Relaxed structures: CaZn7O12

Biaxial strain was applied to CaZn7O12 in the (001) plane. Positive strain is tensile. The atoms and the rest of the lattice relaxed, so that the only stress is the imposed one.

CaZn7O12 (Im-3), relaxed in r2SCAN (VASP):
{"group": "Im-3", "cell": {"a": 7.432}, "sites": [["Ca", "2a", 0, 0, 0], ["O", "24g", 0, 0.3109, 0.1715], ["Zn", "6b", 0, 0, 0.5], ["Zn", "8c", 0.25, 0.25, 0.25]]}

CaZn7O12 (Im-3), +1% biaxial strain in the (001) plane, relaxed in r2SCAN (VASP):
{"group": "Immm", "cell": {"a": 7.348, "b": 7.506, "c": 7.506}, "sites": [["Ca", "2a", 0, 0, 0], ["O", "8l", 0, 0.3111, 0.1705], ["O", "8m", 0.1724, 0, 0.312], ["O", "8n", 0.1901, 0.3294, 0.5], ["Zn", "2b", 0, 0.5, 0.5], ["Zn", "2c", 0, 0, 0.5], ["Zn", "2d", 0, 0.5, 0], ["Zn", "8k", 0.25, 0.25, 0.25]]}

CaZn7O12 (Im-3), +1% biaxial strain in the (001) plane, relaxed in PBEsol (VASP):
{"group": "Immm", "cell": {"a": 7.337, "b": 7.501, "c": 7.501}, "sites": [["Ca", "2a", 0, 0, 0], ["O", "8l", 0, 0.3102, 0.17], ["O", "8m", 0.1723, 0, 0.3113], ["O", "8n", 0.1913, 0.3299, 0.5], ["Zn", "2b", 0, 0.5, 0.5], ["Zn", "2c", 0, 0, 0.5], ["Zn", "2d", 0, 0.5, 0], ["Zn", "8k", 0.25, 0.25, 0.25]]}

CaZn7O12 (Im-3), +2% biaxial strain in the (001) plane, relaxed in r2SCAN (VASP):
{"group": "Immm", "cell": {"a": 7.269, "b": 7.58, "c": 7.58}, "sites": [["Ca", "2a", 0, 0, 0], ["O", "8l", 0, 0.3115, 0.1697], ["O", "8m", 0.173, 0, 0.3128], ["O", "8n", 0.191, 0.3302, 0.5], ["Zn", "2b", 0, 0.5, 0.5], ["Zn", "2c", 0, 0, 0.5], ["Zn", "2d", 0, 0.5, 0], ["Zn", "8k", 0.25, 0.25, 0.25]]}

CaZn7O12 (Im-3), +2% biaxial strain in the (001) plane, relaxed in PBEsol (VASP):
{"group": "Immm", "cell": {"a": 7.257, "b": 7.575, "c": 7.575}, "sites": [["Ca", "2a", 0, 0, 0], ["O", "8l", 0, 0.3107, 0.169], ["O", "8m", 0.1728, 0, 0.3119], ["O", "8n", 0.1919, 0.3303, 0.5], ["Zn", "2b", 0, 0.5, 0.5], ["Zn", "2c", 0, 0, 0.5], ["Zn", "2d", 0, 0.5, 0], ["Zn", "8k", 0.25, 0.25, 0.25]]}

CaZn7O12 (Im-3), +3% biaxial strain in the (001) plane, relaxed in r2SCAN (VASP):
{"group": "Immm", "cell": {"a": 7.196, "b": 7.655, "c": 7.655}, "sites": [["Ca", "2a", 0, 0, 0], ["O", "8l", 0, 0.3118, 0.169], ["O", "8m", 0.1736, 0, 0.3136], ["O", "8n", 0.1918, 0.3309, 0.5], ["Zn", "2b", 0, 0.5, 0.5], ["Zn", "2c", 0, 0, 0.5], ["Zn", "2d", 0, 0.5, 0], ["Zn", "8k", 0.25, 0.25, 0.25]]}

CaZn7O12 (Im-3), +3% biaxial strain in the (001) plane, relaxed in PBEsol (VASP):
{"group": "Immm", "cell": {"a": 7.177, "b": 7.649, "c": 7.649}, "sites": [["Ca", "2a", 0, 0, 0], ["O", "8l", 0, 0.311, 0.1682], ["O", "8m", 0.1736, 0, 0.3129], ["O", "8n", 0.1929, 0.3313, 0.5], ["Zn", "2b", 0, 0.5, 0.5], ["Zn", "2c", 0, 0, 0.5], ["Zn", "2d", 0, 0.5, 0], ["Zn", "8k", 0.25, 0.25, 0.25]]}

CaZn7O12 (Im-3), +3% biaxial strain in the (001) plane, other dimensions held, relaxed in r2SCAN (VASP):
{"group": "Immm", "cell": {"a": 7.432, "b": 7.655, "c": 7.655}, "sites": [["Ca", "2a", 0, 0, 0], ["O", "8l", 0, 0.3122, 0.1685], ["O", "8m", 0.1703, 0, 0.3129], ["O", "8n", 0.1898, 0.3318, 0.5], ["Zn", "2b", 0, 0.5, 0.5], ["Zn", "2c", 0, 0, 0.5], ["Zn", "2d", 0, 0.5, 0], ["Zn", "8k", 0.25, 0.25, 0.25]]}

CaZn7O12 (Im-3), +3% biaxial strain in the (001) plane, other dimensions held, relaxed in PBEsol (VASP):
{"group": "Immm", "cell": {"a": 7.426, "b": 7.649, "c": 7.649}, "sites": [["Ca", "2a", 0, 0, 0], ["O", "8l", 0, 0.311, 0.1679], ["O", "8m", 0.1702, 0, 0.3123], ["O", "8n", 0.191, 0.3325, 0.5], ["Zn", "2b", 0, 0.5, 0.5], ["Zn", "2c", 0, 0, 0.5], ["Zn", "2d", 0, 0.5, 0], ["Zn", "8k", 0.25, 0.25, 0.25]]}
